Orthorhombic FeCoSb2O8 from first principles

The starting structure is that of FeSbO4 (Imm2), with the Fe on one of its sites replaced by Co.

VASP relaxed the atoms and the lattice in PBE+U, with PBE PAW potentials (O, Fe_pv, Co, Sb), a 520 eV cutoff, Gaussian smearing of 0.05 eV, U = 5.3 eV on Fe d, U = 3.32 eV on Co d and 5×5×5 k-points along the computed cell's own vectors. r2SCAN was run once at that geometry, with no U, from the same starting spins. The spins are collinear and spin–orbit coupling is left out, so no moment has an orbital part. An atom's moment is the part within a sphere round it, so the atoms' moments needn't add up to the cell's. In a test, such moments on V to Ni lay typically 0.2 to 0.4 μB from measured ordered moments. In a test, a search of spin orders like the one below ended with antiparallel spins for three in four known antiferromagnets, and with parallel ones for seven in eight ferromagnets.

Computing times, on virtual CPUs of a shared server
Method | k-points | Work | Runs | Total CPU time
PBE+U (VASP) | 5×5×5 | 1 cell of 12 atoms, relaxed | 20 | 9.4 h
r2SCAN (VASP) | 5×5×5 | 1 cell of 12 atoms, fixed geometry | 1 | 11 min
A total includes any relaxation, mostly from another method's geometry, and further runs for band edges, spin states, other properties or references, whose cells and meshes can differ.

The PBE+U formation energy is against the pure elements, each relaxed by the same method but with no U on Fe or Co. It includes the fitted corrections of Wang et al. (2021) that the Materials Project uses: −0.687 eV for each O, −2.256 eV for each Fe and −1.638 eV for each Co. In a test on known compounds, such values lay typically 0.05 eV per atom from measured enthalpies, and over 0.18 in one case of ten. It doesn't show whether the crystal is stable against other compounds.

The crystal is orthorhombic (Imm2). Its 12-atom cell in fractional coordinates:
a, b, c = 5.61, 5.61, 5.61 Å; α, β, γ = 108.15°, 107.88°, 112.43°
O 0.7478 0.4482 0.7004
O 0.2544 0.9458 0.6915
O 0.3015 0.4975 0.804
O 0.8114 0.0036 0.8079
O 0.6935 0.4975 0.196
O 0.1957 0.0036 0.1921
O 0.7478 0.0473 0.2996
O 0.2544 0.5629 0.3085
Fe 0.9923 0.4923 0.5
Co 0.7383 0.7383 0
Sb 0.256 0.256 0
Sb 0.5068 0.0068 0.5

Spin moments in μB, in the same order of atoms:
PBE+U: −0.06 0.06 −0.05 −0.07 −0.05 −0.07 −0.06 0.06 4.29 −3.08 0.01 0.00
r2SCAN: −0.04 0.07 −0.03 −0.07 −0.03 −0.07 −0.04 0.07 4.10 −3.02 0.02 0.00

Property | Method and value
Net spin moment of the 12-atom cell | PBE+U gives 1.00 μB, r2SCAN gives 1.00 μB
Formation energy | PBE+U gives −1.732 eV/atom
Volume | PBE+U gives 11.30 Å³ per atom

In PBE+U the state given has antiparallel spins that don't cancel, and a gap at the computed k-points. Its spins started with sizes of 5 μB on Fe and 4 μB on Co. The crystal was first relaxed from a start with parallel spins, and two other patterns of signs were then tried at that geometry. The lower lay 108 meV per atom of Co or Fe below the first state, so it was relaxed in its turn and is the one given. The first had parallel spins, with a net moment of 9.00 μB for this cell. An order that wasn't tried may lie lower. The same was done from low starting moments on Co, which ended 17 meV per atom higher, with no moment on Co. The relaxation kept the symmetry of the atoms and their starting spins. Any distortions of under 0.02 Å were then averaged out.